Relaxed structures: HfTi4Se8Te2

In HfTi4Se8Te2, one Ti atom in 12 (site 1 of 2) was replaced by Al or Zr. All runs used one cell of 45 atoms, in which the atoms and the lattice relaxed.

HfTi4Se8Te2 (P-3m1), relaxed in r2SCAN+D3(BJ):
{"group": "P-3m1", "cell": {"a": 3.612, "c": 30.893}, "sites": [["Hf", "1b", 0, 0, 0.5], ["Se", "2d", "1/3", "2/3", 0.1447], ["Se", "2d", "1/3", "2/3", 0.3377], ["Se", "2d", "1/3", "2/3", 0.7588], ["Se", "2d", "1/3", "2/3", 0.9517], ["Te", "2d", "1/3", "2/3", 0.5619], ["Ti", "2c", 0, 0, 0.0965], ["Ti", "2c", 0, 0, 0.2892]]}

HfTi4Se8Te2 (P-3m1), relaxed in rVV10:
{"group": "P-3m1", "cell": {"a": 3.655, "c": 31.014}, "sites": [["Hf", "1b", 0, 0, 0.5], ["Se", "2d", "1/3", "2/3", 0.0473], ["Se", "2d", "1/3", "2/3", 0.24], ["Se", "2d", "1/3", "2/3", 0.662], ["Se", "2d", "1/3", "2/3", 0.8547], ["Te", "2d", "1/3", "2/3", 0.4371], ["Ti", "2c", 0, 0, 0.0963], ["Ti", "2c", 0, 0, 0.2887]]}

HfTi4Se8Te2 (P-3m1), relaxed in r2SCAN+rVV10:
{"group": "P-3m1", "cell": {"a": 3.619, "c": 31.041}, "sites": [["Hf", "1b", 0, 0, 0.5], ["Se", "2d", "1/3", "2/3", 0.0486], ["Se", "2d", "1/3", "2/3", 0.2416], ["Se", "2d", "1/3", "2/3", 0.6622], ["Se", "2d", "1/3", "2/3", 0.8553], ["Te", "2d", "1/3", "2/3", 0.4384], ["Ti", "2c", 0, 0, 0.0966], ["Ti", "2c", 0, 0, 0.2894]]}

HfTi4Se8Te2 (P-3m1), relaxed in HSE06+D3(BJ):
{"group": "P-3m1", "cell": {"a": 3.542, "c": 29.722}, "sites": [["Hf", "1b", 0, 0, 0.5], ["Se", "2d", "1/3", "2/3", 0.147], ["Se", "2d", "1/3", "2/3", 0.3403], ["Se", "2d", "1/3", "2/3", 0.7603], ["Se", "2d", "1/3", "2/3", 0.9536], ["Te", "2d", "1/3", "2/3", 0.5648], ["Ti", "2c", 0, 0, 0.0967], ["Ti", "2c", 0, 0, 0.2898]]}

Al substituting for Ti (site 1 of 2) in HfTi4Se8Te2 (P-3m1), 1 in 12, relaxed in r2SCAN+D3(BJ):
{"group": "P31m", "cell": {"a": 6.275, "c": 30.576}, "sites": [["Al", "1a", 0, 0, 0.2899], ["Hf", "1a", 0, 0, 0.4982], ["Hf", "2b", "1/3", "2/3", 0.4982], ["Se", "3c", 0, 0.3328, 0.3378], ["Se", "3c", 0, 0.3333, 0.7589], ["Se", "3c", 0, 0.3333, 0.9526], ["Se", "3c", 0, 0.3333, 0.1459], ["Se", "3c", 0, 0.6666, 0.0489], ["Se", "3c", 0, 0.6667, 0.6617], ["Se", "3c", 0, 0.6667, 0.8555], ["Se", "3c", 0, 0.6674, 0.2421], ["Te", "3c", 0, 0.3333, 0.5607], ["Te", "3c", 0, 0.6666, 0.4358], ["Ti", "1a", 0, 0, 0.0976], ["Ti", "1a", 0, 0, 0.7106], ["Ti", "1a", 0, 0, 0.9041], ["Ti", "2b", "1/3", "2/3", 0.0976], ["Ti", "2b", "1/3", "2/3", 0.2894], ["Ti", "2b", "1/3", "2/3", 0.7106], ["Ti", "2b", "1/3", "2/3", 0.9041]]}

Al substituting for Ti (site 1 of 2) in HfTi4Se8Te2 (P-3m1), 1 in 12, relaxed in rVV10:
{"group": "P31m", "cell": {"a": 6.35, "c": 30.86}, "sites": [["Al", "1a", 0, 0, 0.2893], ["Hf", "1a", 0, 0, 0.4988], ["Hf", "2b", "1/3", "2/3", 0.4988], ["Se", "3c", 0, 0.3333, 0.7599], ["Se", "3c", 0, "1/3", 0.9531], ["Se", "3c", 0, 0.3333, 0.146], ["Se", "3c", 0, 0.3337, 0.3379], ["Se", "3c", 0, 0.6664, 0.241], ["Se", "3c", 0, 0.6666, 0.0479], ["Se", "3c", 0, 0.6667, 0.6616], ["Se", "3c", 0, 0.6667, 0.8549], ["Te", "3c", 0, 0.3333, 0.562], ["Te", "3c", 0, 0.6666, 0.4358], ["Ti", "1a", 0, 0, 0.0971], ["Ti", "1a", 0, 0, 0.711], ["Ti", "1a", 0, 0, 0.904], ["Ti", "2b", "1/3", "2/3", 0.0971], ["Ti", "2b", "1/3", "2/3", 0.2889], ["Ti", "2b", "1/3", "2/3", 0.711], ["Ti", "2b", "1/3", "2/3", 0.904]]}

Al substituting for Ti (site 1 of 2) in HfTi4Se8Te2 (P-3m1), 1 in 12, relaxed in r2SCAN+rVV10:
{"group": "P31m", "cell": {"a": 6.286, "c": 30.718}, "sites": [["Al", "1a", 0, 0, 0.2902], ["Hf", "1a", 0, 0, 0.4981], ["Hf", "2b", "1/3", "2/3", 0.4981], ["Se", "3c", 0, 0.3333, 0.7585], ["Se", "3c", 0, 0.3333, 0.9524], ["Se", "3c", 0, 0.3333, 0.3379], ["Se", "3c", 0, 0.3334, 0.1459], ["Se", "3c", 0, 0.6666, 0.0492], ["Se", "3c", 0, 0.6667, 0.8557], ["Se", "3c", 0, 0.6667, 0.6617], ["Se", "3c", 0, 0.6676, 0.2424], ["Te", "3c", 0, 0.3334, 0.5603], ["Te", "3c", 0, 0.6666, 0.436], ["Ti", "1a", 0, 0, 0.0977], ["Ti", "1a", 0, 0, 0.7103], ["Ti", "1a", 0, 0, 0.9041], ["Ti", "2b", "1/3", "2/3", 0.0977], ["Ti", "2b", "1/3", "2/3", 0.2896], ["Ti", "2b", "1/3", "2/3", 0.7103], ["Ti", "2b", "1/3", "2/3", 0.9041]]}

Al substituting for Ti (site 1 of 2) in HfTi4Se8Te2 (P-3m1), 1 in 12, relaxed in HSE06+D3(BJ):
{"group": "P31m", "cell": {"a": 6.156, "c": 29.457}, "sites": [["Al", "1a", 0, 0, 0.2906], ["Hf", "1a", 0, 0, 0.4983], ["Hf", "2b", "1/3", "2/3", 0.4983], ["Se", "3c", 0, 0.3333, 0.3405], ["Se", "3c", 0, 0.3333, 0.7603], ["Se", "3c", 0, 0.3333, 0.9543], ["Se", "3c", 0, 0.3334, 0.148], ["Se", "3c", 0, 0.6666, 0.0469], ["Se", "3c", 0, 0.6667, 0.8532], ["Se", "3c", 0, 0.6667, 0.6592], ["Se", "3c", 0, 0.6674, 0.2409], ["Te", "3c", 0, 0.3334, 0.5637], ["Te", "3c", 0, 0.6666, 0.4332], ["Ti", "1a", 0, 0, 0.0976], ["Ti", "1a", 0, 0, 0.71], ["Ti", "1a", 0, 0, 0.9038], ["Ti", "2b", "1/3", "2/3", 0.0976], ["Ti", "2b", "1/3", "2/3", 0.29], ["Ti", "2b", "1/3", "2/3", 0.71], ["Ti", "2b", "1/3", "2/3", 0.9038]]}

Zr substituting for Ti (site 1 of 2) in HfTi4Se8Te2 (P-3m1), 1 in 12, relaxed in r2SCAN+D3(BJ):
{"group": "P31m", "cell": {"a": 6.292, "c": 30.922}, "sites": [["Hf", "1a", 0, 0, 0.5015], ["Hf", "2b", "1/3", "2/3", 0.5013], ["Se", "3c", 0, 0.3332, 0.1431], ["Se", "3c", 0, 0.3333, 0.7589], ["Se", "3c", 0, 0.3333, 0.951], ["Se", "3c", 0, 0.3459, 0.3389], ["Se", "3c", 0, 0.6534, 0.2398], ["Se", "3c", 0, 0.6666, 0.0473], ["Se", "3c", 0, 0.6667, 0.8552], ["Se", "3c", 0, 0.6667, 0.663], ["Te", "3c", 0, 0.3335, 0.5628], ["Te", "3c", 0, 0.667, 0.4398], ["Ti", "1a", 0, 0, 0.0951], ["Ti", "1a", 0, 0, 0.7113], ["Ti", "1a", 0, 0, 0.9031], ["Ti", "2b", "1/3", "2/3", 0.0952], ["Ti", "2b", "1/3", "2/3", 0.2891], ["Ti", "2b", "1/3", "2/3", 0.7113], ["Ti", "2b", "1/3", "2/3", 0.9031], ["Zr", "1a", 0, 0, 0.2891]]}

Zr substituting for Ti (site 1 of 2) in HfTi4Se8Te2 (P-3m1), 1 in 12, relaxed in rVV10:
{"group": "P31m", "cell": {"a": 6.364, "c": 31.029}, "sites": [["Hf", "1a", 0, 0, 0.5014], ["Hf", "2b", "1/3", "2/3", 0.5012], ["Se", "3c", 0, 0.3332, 0.1438], ["Se", "3c", 0, 0.3333, 0.7601], ["Se", "3c", 0, 0.3333, 0.952], ["Se", "3c", 0, 0.3456, 0.3394], ["Se", "3c", 0, 0.6538, 0.2386], ["Se", "3c", 0, 0.6667, 0.6627], ["Se", "3c", 0, 0.6667, 0.8546], ["Se", "3c", 0, 0.6667, 0.0464], ["Te", "3c", 0, 0.3335, 0.5638], ["Te", "3c", 0, 0.667, 0.4387], ["Ti", "1a", 0, 0, 0.0951], ["Ti", "1a", 0, 0, 0.7116], ["Ti", "1a", 0, 0, 0.9033], ["Ti", "2b", "1/3", "2/3", 0.0951], ["Ti", "2b", "1/3", "2/3", 0.2887], ["Ti", "2b", "1/3", "2/3", 0.7116], ["Ti", "2b", "1/3", "2/3", 0.9033], ["Zr", "1a", 0, 0, 0.2888]]}

Zr substituting for Ti (site 1 of 2) in HfTi4Se8Te2 (P-3m1), 1 in 12, relaxed in r2SCAN+rVV10:
{"group": "P31m", "cell": {"a": 6.302, "c": 31.057}, "sites": [["Hf", "1a", 0, 0, 0.5014], ["Hf", "2b", "1/3", "2/3", 0.5012], ["Se", "3c", 0, 0.3332, 0.1431], ["Se", "3c", 0, 0.3333, 0.7584], ["Se", "3c", 0, 0.3333, 0.9508], ["Se", "3c", 0, 0.346, 0.339], ["Se", "3c", 0, 0.6534, 0.2403], ["Se", "3c", 0, 0.6666, 0.0476], ["Se", "3c", 0, 0.6667, 0.8553], ["Se", "3c", 0, 0.6667, 0.6629], ["Te", "3c", 0, 0.3335, 0.5625], ["Te", "3c", 0, 0.667, 0.4401], ["Ti", "1a", 0, 0, 0.0953], ["Ti", "1a", 0, 0, 0.711], ["Ti", "1a", 0, 0, 0.9031], ["Ti", "2b", "1/3", "2/3", 0.0953], ["Ti", "2b", "1/3", "2/3", 0.2894], ["Ti", "2b", "1/3", "2/3", 0.711], ["Ti", "2b", "1/3", "2/3", 0.9031], ["Zr", "1a", 0, 0, 0.2894]]}

Zr substituting for Ti (site 1 of 2) in HfTi4Se8Te2 (P-3m1), 1 in 12, relaxed in HSE06+D3(BJ):
{"group": "P31m", "cell": {"a": 6.166, "c": 29.8}, "sites": [["Hf", "1a", 0, 0, 0.5014], ["Hf", "2b", "1/3", "2/3", 0.5011], ["Se", "3c", 0, 0.3329, 0.1455], ["Se", "3c", 0, 0.3333, 0.7602], ["Se", "3c", 0, 0.3333, 0.9528], ["Se", "3c", 0, 0.3462, 0.3418], ["Se", "3c", 0, 0.6525, 0.2384], ["Se", "3c", 0, 0.6665, 0.0456], ["Se", "3c", 0, 0.6667, 0.8529], ["Se", "3c", 0, 0.6667, 0.6603], ["Te", "3c", 0, 0.3337, 0.5656], ["Te", "3c", 0, 0.6674, 0.4369], ["Ti", "1a", 0, 0, 0.0954], ["Ti", "1a", 0, 0, 0.7105], ["Ti", "1a", 0, 0, 0.9029], ["Ti", "2b", "1/3", "2/3", 0.0956], ["Ti", "2b", "1/3", "2/3", 0.2899], ["Ti", "2b", "1/3", "2/3", 0.7105], ["Ti", "2b", "1/3", "2/3", 0.9029], ["Zr", "1a", 0, 0, 0.2897]]}
